Relaxed structures: InGaScAlO6

A uniaxial stress strained InGaScAlO6 along [0001]. Positive strain is tensile. Indices refer to the conventional cell of the ordered crystal (R3). The atoms and the rest of the lattice relaxed, so that the only stress is the imposed one.

InGaScAlO6 (R3), -1% uniaxial strain along [0001], relaxed in PBEsol (VASP):
{"group": "R3", "cell": {"a": 5.181, "c": 13.612}, "sites": [["Al", "3a", 0, 0, 0.8508], ["Ga", "3a", 0, 0, 0.641], ["In", "3a", 0, 0, 0.1382], ["O", "9b", 0.0011, 0.6511, 0.5851], ["O", "9b", 0.065, 0.3774, 0.4202], ["Sc", "3a", 0, 0, 0.3539]]}

InGaScAlO6 (R3), -0.5% uniaxial strain along [0001], relaxed in PBEsol (VASP):
{"group": "R3", "cell": {"a": 5.175, "c": 13.68}, "sites": [["Al", "3a", 0, 0, 0.1493], ["Ga", "3a", 0, 0, 0.3588], ["In", "3a", 0, 0, 0.8613], ["O", "9b", 0.0166, 0.6821, 0.7483], ["O", "9b", 0.0211, 0.2895, 0.2465], ["Sc", "3a", 0, 0, 0.6463]]}

InGaScAlO6 (R3), +0.5% uniaxial strain along [0001], relaxed in PBEsol (VASP):
{"group": "R3", "cell": {"a": 5.162, "c": 13.818}, "sites": [["Al", "3a", 0, 0, 0.1497], ["Ga", "3a", 0, 0, 0.3584], ["In", "3a", 0, 0, 0.8603], ["O", "9b", 0.0165, 0.6818, 0.7484], ["O", "9b", 0.0214, 0.2901, 0.2465], ["Sc", "3a", 0, 0, 0.6468]]}

InGaScAlO6 (R3), +1% uniaxial strain along [0001], relaxed in PBEsol (VASP):
{"group": "R3", "cell": {"a": 5.156, "c": 13.887}, "sites": [["Al", "3a", 0, 0, 0.1498], ["Ga", "3a", 0, 0, 0.3582], ["In", "3a", 0, 0, 0.8599], ["O", "9b", 0.0164, 0.6817, 0.7485], ["O", "9b", 0.0215, 0.2903, 0.2465], ["Sc", "3a", 0, 0, 0.647]]}

InGaScAlO6 (R3), +1% uniaxial strain along [0001], other dimensions held, relaxed in PBEsol (VASP):
{"group": "R3", "cell": {"a": 5.169, "c": 13.887}, "sites": [["Al", "3a", 0, 0, 0.1498], ["Ga", "3a", 0, 0, 0.3583], ["In", "3a", 0, 0, 0.86], ["O", "9b", 0.0163, 0.6818, 0.7485], ["O", "9b", 0.0212, 0.2902, 0.2465], ["Sc", "3a", 0, 0, 0.6468]]}
